Relaxed structures: CuZnS2

Biaxial strain was applied to CuZnS2 in the (0001) plane. Positive strain is tensile. The atoms and the rest of the lattice relaxed, so that the only stress is the imposed one.

CuZnS2 (P3m1), +1% biaxial strain in the (0001) plane, relaxed in PBEsol:
{"group": "P3m1", "cell": {"a": 3.705, "c": 6.129}, "sites": [["Cu", "1a", 0, 0, 0.497], ["S", "1a", 0, 0, 0.8671], ["S", "1c", "2/3", "1/3", 0.3817], ["Zn", "1c", "2/3", "1/3", 0.0043]]}

CuZnS2 (P3m1), +2% biaxial strain in the (0001) plane, relaxed in PBEsol:
{"group": "P3m1", "cell": {"a": 3.741, "c": 6.087}, "sites": [["Cu", "1a", 0, 0, 0.4952], ["S", "1a", 0, 0, 0.8687], ["S", "1c", "2/3", "1/3", 0.3835], ["Zn", "1c", "2/3", "1/3", 0.0026]]}

CuZnS2 (P3m1), +3% biaxial strain in the (0001) plane, relaxed in PBEsol:
{"group": "P3m1", "cell": {"a": 3.778, "c": 6.045}, "sites": [["Cu", "1a", 0, 0, 0.4934], ["S", "1a", 0, 0, 0.8703], ["S", "1c", "2/3", "1/3", 0.3854], ["Zn", "1c", "2/3", "1/3", 0.001]]}

CuZnS2 (P3m1), +3% biaxial strain in the (0001) plane, other dimensions held, relaxed in PBEsol:
{"group": "P3m1", "cell": {"a": 3.778, "c": 6.172}, "sites": [["Cu", "1a", 0, 0, 0.4958], ["S", "1a", 0, 0, 0.8688], ["S", "1c", "2/3", "1/3", 0.383], ["Zn", "1c", "2/3", "1/3", 0.0024]]}
